Relaxed structures: HfTe2

A second layer was laid on a sheet of HfTe2, in different stackings. The atoms and the in-plane lattice relaxed, and the threefold axis kept the layers from sliding.

A sheet of HfTe2, relaxed in PBE+D3(BJ) (VASP):
3
Lattice="3.8982 0 0 -1.9491 3.3759 0 0 0 16.5841" pbc="T T F"
Te 1.949 1.125 6.496
Hf 0 0 8.292
Te 0 2.251 10.088

A sheet of HfTe2, two layers, parallel, Te over Hf, relaxed in PBE+D3(BJ) (VASP):
6
Lattice="3.8881 0 0 -1.944 3.3672 0 0 0 23.1947" pbc="T T F"
Te 0 2.245 6.375
Hf 1.944 1.122 8.177
Te 0 0 9.971
Te 1.944 1.122 13.223
Hf 0 0 15.018
Te 0 2.245 16.82

A sheet of HfTe2, two layers, parallel, Te over Te, relaxed in PBE+D3(BJ) (VASP):
6
Lattice="3.8934 0 0 -1.9467 3.3718 0 0 0 23.8947" pbc="T T F"
Te 0 2.248 6.466
Hf 1.947 1.124 8.266
Te 0 0 10.055
Te 0 0 13.84
Hf 0 2.248 15.629
Te 1.947 1.124 17.429

A sheet of HfTe2, two layers, parallel, Te over a deeper Te, relaxed in PBE+D3(BJ) (VASP):
6
Lattice="3.8886 0 0 -1.9443 3.3677 0 0 0 23.1947" pbc="T T F"
Te 0 2.245 6.491
Hf 1.944 1.123 8.293
Te 0 0 10.083
Te 0 2.245 13.112
Hf 1.944 1.123 14.902
Te 0 0 16.704

A sheet of HfTe2, two layers, turned 180°, Te over Hf, relaxed in PBE+D3(BJ) (VASP):
6
Lattice="3.8875 0 0 -1.9438 3.3667 0 0 0 23.1947" pbc="T T F"
Te 0 2.244 6.42
Hf 1.944 1.122 8.218
Te 0 0 10.017
Te 1.944 1.122 13.18
Hf 0 2.244 14.972
Te 0 0 16.776
